Crystal record: CaNdCoO4 (Cmcm)

The starting structure is Materials Project mp-1227089.

Method
VASP relaxed the atoms and the lattice in PBE+U, with PBE PAW potentials (O, Ca_pv, Co, Nd_3), a 520 eV cutoff, Gaussian smearing of 0.05 eV, U = 3.32 eV on Co d and 5×5×4 k-points along the computed cell's own vectors. r2SCAN was run once at that geometry, with no U, from the same starting spins. The spins are collinear and spin–orbit coupling is left out, so no moment has an orbital part. An atom's moment is the part within a sphere round it, so the atoms' moments needn't add up to the cell's.

Computing times, on virtual CPUs of a shared Intel Xeon server
Method | k-points | Work | Runs | Total CPU time
PBE+U (VASP) | 5×5×4 | 1 cell of 14 atoms, relaxed | 40 | 24 h
r2SCAN (VASP) | 5×5×4 | 1 cell of 14 atoms, fixed geometry | 1 | 20 min
A total includes any relaxation, mostly from another method's geometry, and further runs for band edges, spin states, other properties or references, whose cells and meshes can differ.

The 4f electrons of Nd are frozen in the core, as in Nd³⁺, so no computed moment includes theirs. By Hund's rules the free ion has 3.27 μB, from spin and orbit together, and a crystal's field can lower that. The PBE+U formation energy is against the pure elements, each relaxed by the same method but with no U on Co. It includes the fitted corrections of Wang et al. (2021) that the Materials Project uses: −0.687 eV for each O and −1.638 eV for each Co. In a test on known compounds, such values lay typically 0.05 eV per atom from measured enthalpies, and over 0.18 in one case of ten. It doesn't show whether the crystal is stable against other compounds.

Structure
The crystal is orthorhombic, Cmcm (No. 63), with a = 5.299 Å, b = 11.944 Å, c = 5.311 Å. These and the sites are of the conventional cell, and the computed one has 14 atoms.

Element | Site | Position | Spin moment in PBE+U, without the 4f electrons of Nd (μB) | Spin moment in r2SCAN, without the 4f electrons of Nd (μB)
O | 8d | 1/4, 1/4, 0 | 0.00 | 0.00
O | 4c | 0, 0.0826, 3/4 | 0.00 | 0.00
O | 4c | 0, 0.5855, 1/4 | 0.00 | 0.00
Ca | 4c | 0, 0.3927, 1/4 | 0.00 | 0.00
Co | 4c | 0, 0.7493, 1/4 | 0.00 | 0.00
Nd | 4c | 0, 0.1133, 1/4 | 0.00 | 0.00

Results
Property | Method and value
Net spin moment of the 14-atom cell, without the 4f electrons of Nd | PBE+U gives 0.00 μB, r2SCAN gives 0.00 μB
Formation energy | PBE+U gives −2.757 eV/atom
Volume | PBE+U gives 12.00 Å³ per atom

In PBE+U the state given has no atom with a moment of 0.1 μB or more, and a gap at the computed k-points. Its spins started with sizes of 0.6 μB on Co. The crystal was first relaxed from a start with parallel spins, and two other patterns of signs were then tried at that geometry. Both ended with much the same moments as the first. An order that wasn't tried may lie lower. The same was done from high starting moments on Co, which ended 8 meV per atom higher, with up to 3.0 μB on Co. The relaxation kept the symmetry of the atoms and their starting spins. Any distortions of under 0.02 Å were then averaged out.